Relaxed structures from a DFT study of Ag on C's site in C (Fd-3m); neutral

They can include metastable forms, forms that only their symmetry keeps from distorting, and reference structures, such as a clean host or a free molecule. Many lattices were held, and may come from another functional.

A supercell with the defect (1 Ag and 63 C atoms, net moment 3 μB), relaxed in r2SCAN:
64
Lattice="0 0 7.1222 0 -7.1222 0 7.1222 0 0" pbc="T T T"
Ag 0.445 -6.677 0.445
C 4.007 -6.677 0.445
C 2.262 -4.861 0.426
C 0.445 -3.116 0.445
C 4.007 -3.116 0.445
C 5.751 -1.371 0.426
C 5.751 -4.861 0.464
C 2.262 -1.371 0.464
C 3.121 -5.789 1.333
C 1.333 -4.002 1.333
C 4.87 -3.98 1.333
C 3.143 -2.253 1.333
C 6.68 -2.23 1.333
C 4.892 -0.443 1.333
C 6.477 -5.586 1.536
C 1.536 -0.646 1.536
C 3.998 -4.894 2.228
C 2.228 -3.124 2.228
C 5.785 -3.108 2.228
C 4.015 -1.338 2.228
C 2.262 -6.697 2.261
C 5.751 -6.658 2.261
C 0.426 -4.861 2.261
C 0.465 -1.371 2.261
C 1.333 -5.789 3.12
C 4.87 -5.79 3.143
C 3.114 -4.009 3.113
C 6.68 -3.98 3.143
C 1.333 -2.253 3.143
C 4.899 -2.223 3.113
C 3.143 -0.443 3.143
C 6.68 -0.443 3.12
C 0.445 -6.677 4.006
C 4.007 -6.677 4.006
C 2.228 -4.894 3.998
C 5.785 -4.894 4.014
C 0.445 -3.116 4.006
C 4.007 -3.116 4.006
C 2.228 -1.338 4.015
C 5.785 -1.338 3.998
C 3.143 -5.79 4.87
C 6.68 -5.789 4.892
C 1.333 -3.98 4.87
C 4.899 -4.009 4.899
C 6.68 -2.253 4.87
C 3.114 -2.223 4.899
C 1.333 -0.443 4.892
C 4.87 -0.443 4.87
C 2.262 -6.658 5.751
C 5.751 -6.696 5.751
C 0.465 -4.861 5.751
C 4.015 -4.894 5.785
C 2.228 -3.108 5.785
C 5.785 -3.124 5.785
C 0.426 -1.371 5.751
C 3.998 -1.338 5.785
C 1.536 -5.586 6.477
C 6.477 -0.646 6.476
C 4.892 -5.789 6.679
C 3.143 -3.98 6.68
C 6.68 -4.002 6.679
C 4.87 -2.253 6.68
C 1.333 -2.23 6.679
C 3.121 -0.443 6.679

A supercell with the defect (1 Ag and 215 C atoms, net moment 3 μB), relaxed in r2SCAN:
216
Lattice="0 0 10.6834 0 -10.6834 0 10.6834 0 0" pbc="T T T"
Ag 0.445 -10.238 0.445
C 4.013 -10.238 0.445
C 7.56 -10.238 0.445
C 5.787 -8.455 0.445
C 2.269 -8.415 0.425
C 0.445 -6.67 0.445
C 4.026 -6.658 0.443
C 7.548 -6.658 0.447
C 2.229 -4.897 0.445
C 5.787 -4.897 0.445
C 9.345 -4.897 0.445
C 0.445 -3.123 0.445
C 4.026 -3.136 0.447
C 7.548 -3.136 0.443
C 9.305 -1.378 0.425
C 5.787 -1.338 0.445
C 9.305 -8.415 0.466
C 2.269 -1.378 0.466
C 3.127 -9.35 1.334
C 6.672 -9.345 1.338
C 1.333 -7.556 1.334
C 4.9 -7.563 1.336
C 8.418 -7.528 1.338
C 3.121 -5.783 1.336
C 6.668 -5.778 1.336
C 10.236 -5.782 1.338
C 1.338 -4.011 1.338
C 4.905 -4.015 1.336
C 8.453 -4.01 1.336
C 3.156 -2.266 1.338
C 6.674 -2.23 1.336
C 10.24 -2.237 1.334
C 4.902 -0.448 1.338
C 8.446 -0.443 1.334
C 10.033 -9.143 1.541
C 1.541 -0.651 1.541
C 5.787 -10.238 2.228
C 4.009 -8.457 2.226
C 7.55 -8.449 2.234
C 2.226 -6.675 2.226
C 5.785 -6.674 2.228
C 9.339 -6.66 2.234
C 0.445 -4.897 2.228
C 4.01 -4.899 2.228
C 7.564 -4.894 2.228
C 2.235 -3.133 2.234
C 5.789 -3.12 2.228
C 9.348 -3.119 2.226
C 4.024 -1.344 2.234
C 7.565 -1.336 2.226
C 2.269 -10.259 2.269
C 9.305 -10.217 2.269
C 0.424 -8.415 2.269
C 0.466 -1.378 2.269
C 1.333 -9.35 3.127
C 4.9 -9.347 3.121
C 3.115 -7.568 3.115
C 6.669 -7.562 3.121
C 1.336 -5.783 3.121
C 4.896 -5.787 3.118
C 8.452 -5.779 3.121
C 3.121 -4.014 3.121
C 6.678 -4.006 3.118
C 10.237 -4.01 3.121
C 4.904 -2.231 3.121
C 8.458 -2.225 3.115
C 6.674 -0.446 3.121
C 10.24 -0.443 3.127
C 8.418 -9.345 3.156
C 10.236 -7.528 3.156
C 1.338 -2.265 3.156
C 3.156 -0.448 3.156
C 0.445 -10.238 4.013
C 4.026 -10.24 4.026
C 7.548 -10.236 4.026
C 2.226 -8.457 4.009
C 5.785 -8.455 4.01
C 9.339 -8.449 4.023
C 0.443 -6.658 4.026
C 4.006 -6.677 4.006
C 7.565 -6.674 4.009
C 2.229 -4.899 4.01
C 5.787 -4.897 4.007
C 9.345 -4.894 4.01
C 0.447 -3.136 4.026
C 4.009 -3.119 4.009
C 7.568 -3.116 4.006
C 2.235 -1.344 4.024
C 5.789 -1.338 4.01
C 9.348 -1.336 4.009
C 3.121 -9.347 4.9
C 6.668 -9.347 4.905
C 10.236 -9.345 4.902
C 1.336 -7.563 4.9
C 4.896 -7.566 4.896
C 8.452 -7.562 4.904
C 3.118 -5.787 4.896
C 6.676 -5.786 4.898
C 10.238 -5.778 4.905
C 1.336 -4.015 4.905
C 4.898 -4.007 4.898
C 8.456 -4.006 4.896
C 3.121 -2.231 4.904
C 6.678 -2.227 4.896
C 10.237 -2.23 4.9
C 1.338 -0.448 4.902
C 4.905 -0.446 4.905
C 8.453 -0.446 4.9
C 2.229 -10.238 5.787
C 5.787 -10.238 5.787
C 9.345 -10.238 5.787
C 0.445 -8.455 5.787
C 4.01 -8.455 5.784
C 7.564 -8.455 5.789
C 2.229 -6.674 5.784
C 5.787 -6.676 5.787
C 9.345 -6.674 5.789
C 0.445 -4.897 5.787
C 4.008 -4.897 5.787
C 7.566 -4.897 5.787
C 2.229 -3.12 5.789
C 5.787 -3.117 5.787
C 9.345 -3.12 5.784
C 0.445 -1.338 5.787
C 4.01 -1.338 5.789
C 7.564 -1.338 5.784
C 1.338 -9.345 6.672
C 4.905 -9.348 6.669
C 8.453 -9.347 6.674
C 3.121 -7.562 6.669
C 6.678 -7.566 6.678
C 10.237 -7.563 6.674
C 1.336 -5.778 6.668
C 4.898 -5.785 6.676
C 8.456 -5.787 6.678
C 3.117 -4.006 6.678
C 6.676 -4.007 6.676
C 10.238 -4.015 6.669
C 1.336 -2.23 6.674
C 4.896 -2.227 6.678
C 8.452 -2.231 6.669
C 3.121 -0.446 6.674
C 6.668 -0.446 6.668
C 10.236 -0.448 6.672
C 4.026 -10.236 7.548
C 7.548 -10.24 7.548
C 2.235 -8.449 7.55
C 0.447 -6.658 7.548
C 0.443 -3.136 7.548
C 9.339 -1.344 7.55
C 0.445 -10.238 7.56
C 5.789 -8.455 7.564
C 9.348 -8.457 7.565
C 4.009 -6.674 7.564
C 7.568 -6.677 7.567
C 2.229 -4.894 7.564
C 5.787 -4.897 7.566
C 9.345 -4.899 7.564
C 4.006 -3.116 7.567
C 7.564 -3.119 7.564
C 2.226 -1.336 7.565
C 5.784 -1.338 7.564
C 3.156 -9.346 8.418
C 10.24 -9.35 8.446
C 1.338 -7.527 8.418
C 10.236 -2.265 8.418
C 1.333 -0.443 8.447
C 8.418 -0.448 8.418
C 6.674 -9.347 8.453
C 4.904 -7.562 8.453
C 8.458 -7.568 8.459
C 3.121 -5.779 8.453
C 6.678 -5.787 8.456
C 10.237 -5.783 8.453
C 1.336 -4.01 8.453
C 4.896 -4.006 8.456
C 8.452 -4.014 8.453
C 3.115 -2.225 8.459
C 6.669 -2.231 8.453
C 4.9 -0.446 8.453
C 9.305 -10.259 9.305
C 2.269 -10.217 9.305
C 5.787 -10.238 9.345
C 7.565 -8.457 9.348
C 0.466 -8.415 9.305
C 4.024 -8.449 9.339
C 2.235 -6.66 9.339
C 5.789 -6.674 9.345
C 9.348 -6.675 9.348
C 0.445 -4.897 9.345
C 4.01 -4.894 9.345
C 7.564 -4.899 9.345
C 2.226 -3.118 9.348
C 5.784 -3.12 9.345
C 9.339 -3.133 9.339
C 0.424 -1.378 9.305
C 4.009 -1.336 9.348
C 7.55 -1.344 9.339
C 1.541 -9.142 10.033
C 10.032 -0.651 10.033
C 4.902 -9.345 10.236
C 8.446 -9.35 10.24
C 6.674 -7.563 10.238
C 10.24 -7.556 10.24
C 3.156 -7.527 10.236
C 1.338 -5.782 10.236
C 4.905 -5.778 10.238
C 8.453 -5.783 10.238
C 3.121 -4.01 10.238
C 6.668 -4.015 10.238
C 10.236 -4.011 10.236
C 8.418 -2.265 10.236
C 1.333 -2.237 10.24
C 4.9 -2.23 10.238
C 3.127 -0.443 10.24
C 6.672 -0.448 10.236

A supercell with the defect (1 Ag and 63 C atoms, net moment 3 μB), relaxed in HSE06 with r2SCAN's correction to the forces for the k-mesh:
64
Lattice="0 0 7.0868 0 -7.0868 0 7.0868 0 0" pbc="T T T"
Ag 0.444 -6.645 0.441
C 3.987 -6.645 0.442
C 2.252 -4.836 0.425
C 0.444 -3.101 0.442
C 3.987 -3.101 0.442
C 5.722 -1.366 0.425
C 5.723 -4.837 0.459
C 2.252 -1.366 0.459
C 3.104 -5.759 1.328
C 1.326 -3.981 1.328
C 4.845 -3.959 1.327
C 3.126 -2.24 1.327
C 6.645 -2.218 1.328
C 4.867 -0.44 1.328
C 6.443 -5.557 1.53
C 1.529 -0.643 1.531
C 3.98 -4.871 2.216
C 2.218 -3.109 2.216
C 5.757 -3.094 2.216
C 3.995 -1.332 2.216
C 2.252 -6.662 2.25
C 5.723 -6.628 2.25
C 0.427 -4.837 2.25
C 0.461 -1.366 2.25
C 1.326 -5.759 3.105
C 4.845 -5.76 3.128
C 3.097 -3.988 3.099
C 6.645 -3.959 3.128
C 1.326 -2.24 3.128
C 4.873 -2.212 3.099
C 3.126 -0.44 3.128
C 6.645 -0.44 3.105
C 0.444 -6.645 3.986
C 3.987 -6.645 3.986
C 2.218 -4.871 3.978
C 5.757 -4.871 3.993
C 0.444 -3.101 3.986
C 3.987 -3.101 3.986
C 2.218 -1.332 3.993
C 5.757 -1.332 3.978
C 3.126 -5.76 4.846
C 1.326 -3.959 4.846
C 6.645 -2.24 4.846
C 4.845 -0.44 4.846
C 6.645 -5.759 4.869
C 4.873 -3.988 4.875
C 3.097 -2.212 4.875
C 1.326 -0.44 4.869
C 5.722 -6.662 5.721
C 2.252 -6.627 5.721
C 0.461 -4.836 5.721
C 0.427 -1.366 5.721
C 3.995 -4.871 5.755
C 2.218 -3.094 5.755
C 5.757 -3.109 5.755
C 3.98 -1.332 5.755
C 1.529 -5.556 6.444
C 6.442 -0.643 6.444
C 4.867 -5.759 6.647
C 3.126 -3.959 6.647
C 6.645 -3.981 6.647
C 1.326 -2.218 6.647
C 4.845 -2.24 6.647
C 3.104 -0.44 6.647

A supercell with the defect (1 Ag and 63 C atoms, net moment 3 μB), relaxed in PBEsol with r2SCAN's correction to the forces for the k-mesh:
64
Lattice="0 0 7.1099 0 -7.1099 0 7.1099 0 0" pbc="T T T"
Ag 0.447 -6.668 0.442
C 4 -6.666 0.444
C 2.258 -4.853 0.427
C 0.445 -3.111 0.444
C 4 -3.111 0.444
C 5.742 -1.37 0.427
C 5.743 -4.854 0.46
C 2.258 -1.369 0.461
C 3.114 -5.778 1.332
C 1.33 -3.994 1.332
C 4.861 -3.972 1.332
C 3.136 -2.248 1.333
C 6.666 -2.225 1.332
C 4.883 -0.442 1.332
C 6.467 -5.578 1.532
C 1.532 -0.643 1.534
C 3.993 -4.887 2.223
C 2.225 -3.119 2.223
C 5.776 -3.104 2.223
C 4.008 -1.336 2.223
C 2.258 -6.683 2.257
C 5.743 -6.65 2.256
C 0.429 -4.854 2.256
C 0.462 -1.37 2.257
C 1.33 -5.778 3.116
C 4.861 -5.778 3.138
C 3.108 -4.001 3.109
C 6.666 -3.972 3.138
C 1.331 -2.248 3.138
C 4.889 -2.219 3.109
C 3.136 -0.442 3.138
C 6.667 -0.442 3.116
C 0.445 -6.666 3.999
C 4 -6.666 3.998
C 2.225 -4.887 3.991
C 5.776 -4.887 4.006
C 0.444 -3.111 3.998
C 4 -3.111 3.999
C 2.225 -1.336 4.006
C 5.775 -1.336 3.991
C 3.136 -5.777 4.862
C 6.666 -5.778 4.885
C 1.331 -3.972 4.862
C 4.889 -4.001 4.891
C 3.108 -2.219 4.891
C 6.666 -2.248 4.862
C 1.33 -0.441 4.885
C 4.86 -0.442 4.862
C 5.742 -6.683 5.74
C 2.258 -6.649 5.741
C 0.462 -4.853 5.74
C 0.428 -1.369 5.741
C 4.008 -4.887 5.774
C 2.225 -3.104 5.774
C 5.775 -3.119 5.774
C 3.992 -1.336 5.774
C 1.532 -5.575 6.467
C 6.464 -0.643 6.467
C 4.883 -5.778 6.668
C 3.136 -3.972 6.668
C 6.667 -3.994 6.668
C 1.33 -2.225 6.669
C 4.86 -2.248 6.668
C 3.114 -0.441 6.669
